GaAl2Sb2As (Imm2)

GaAl2Sb2As was derived from GaAl2P2As (Imm2; itself made from AlP by substitution) by replacing P by Sb.

How was it computed?
The geometry is from PBE (our DFT code, 420 eV cutoff) under symmetry constraints. Single-point runs followed with the hybrid HSE06@PBE (GPAW). Values from the machine-learned potential MACE-MPA-0 and r2SCAN (our DFT code) follow a separate relaxation.

Computing times, on virtual CPUs of a shared Intel Xeon (Granite Rapids) server
Method | k-points | One run
PBE (our DFT code) | 6×6×6 | 93 s on 1 CPU
r2SCAN (our DFT code) | 6×6×6 | 68 s on 1 CPU
HSE06@PBE (GPAW) | 3×3×3 | not given
MACE-MPA-0 | n/a | under 1 s on 1 CPU
One run is the wall time to compute the 6-atom cell from scratch, at fixed geometry with those k-points, plus any analysis of its bands, orbitals and charges, which differs between methods.

What does the calculation predict?
Property | PBE | HSE06@PBE | MACE-MPA-0 | r2SCAN
Band gap (eV) | 0.44 | 1.09 | n/a | 0.84
Formation energy (eV/atom) | −0.234 | n/a | −0.230 | −0.331
Volume per atom (Å³) | 27.84 | n/a | 27.66 | 27.04
Bulk modulus (GPa) | 52 | n/a | 54 | n/a
Harmonic-mean electron mass (m_e) | 0.046 | n/a | n/a | 0.170
Harmonic-mean hole mass (m_e) | 0.10 | n/a | n/a | 0.17
Shear modulus (GPa) | 32 | n/a | 27 | n/a

In PBE the gap is direct; the valence edge is mainly Sb p.

What is known of its stability?
At 0 K, PBE finds no imaginary vibration at the zone centre.

Where are the atoms?
The crystal is orthorhombic (Imm2). Its primitive cell in POSCAR format:
GaAl2Sb2As
1.0
-4.2971 0 0
0 0 -6.0492
2.1485 -6.4271 -3.0246
Al Sb Ga As
2 2 1 1
Direct
0.657 0.3539 0.314
0.343 0.6679 0.686
0.8343 0.4146 0.6686
0.1657 0.0832 0.3314
0 0.9795 0
0.5 0.7509 0

Al has 1 As at 2.49 and 3 Sb at 2.67 to 2.70 Å; Ga has 2 As at 2.56 and 2 Sb at 2.68 Å.